Crystal record: Au2Al3Ga (Pn-3m)

This crystal was modelled from AuGa2 (Fm-3m) by replacing 75% of the Ga by Al in an ordered pattern.

Method
Structure relaxed by PBEsol in the program VASP. Relaxed separately: the machine-learned potential PET-OMAD-S.

Computing times, on virtual CPUs of a shared server
Method | k-points | One run
PBEsol (VASP) | 6×6×6 | 1.7 min on 1 CPU
PET-OMAD-S | n/a | under 1 s on 1 CPU
One run is the wall time to compute the 12-atom cell from scratch, at fixed geometry with those k-points, plus any analysis of its bands, orbitals and charges, which differs between methods.

The thermal expansion is from quasi-harmonic theory to first order, for the perfect crystal. Against 85 measured crystals, PBEsol's mean coefficient was typically 8% off in insulators and 12% in metals, mostly too low, and one time in ten a quarter off or more. The phonons were computed in supercells, with k-meshes of their own and a smearing of 0.3 eV. The learned potential's expansion is only a rough guide: typically 10% off PBEsol's, and at times a third or more. A metal's electrons add a small part, which the learned potential leaves out. The heat capacity is that of harmonic phonons and any free electrons at the static lattice, with the work of expansion. Against 97 measured crystals, PBEsol's heat capacity was typically 1.5% off, and one time in ten 5% or more.

Structure
The crystal is cubic, Pn-3m (No. 224, origin choice 1), with a = 6.011 Å. Its sites are Al 6d (0, 0, 1/2); Ga 2a (0, 0, 0); Au 4b (1/4, 1/4, 1/4).

Properties
Property | Method and value
Formation energy (eV/atom) | PBEsol gives −0.404, PET-OMAD-S gives −0.385
Volume per atom (Å³) | PBEsol gives 18.10, PET-OMAD-S gives 18.17
Mean linear thermal expansion coefficient at 300 K (10⁻⁶/K) | PBEsol gives 11.3, PET-OMAD-S gives 12.1
Heat capacity at constant pressure at 300 K (J/(K·mol of atoms)) | PBEsol gives 23.8, PET-OMAD-S gives 23.7

It has no band gap in PBEsol.

Stability
At 0 K, PBEsol finds no imaginary vibration at the zone centre. Its PBEsol energy of mixing from AuGa2 and AuAl2 in the Fm-3m structure is +6 meV/atom.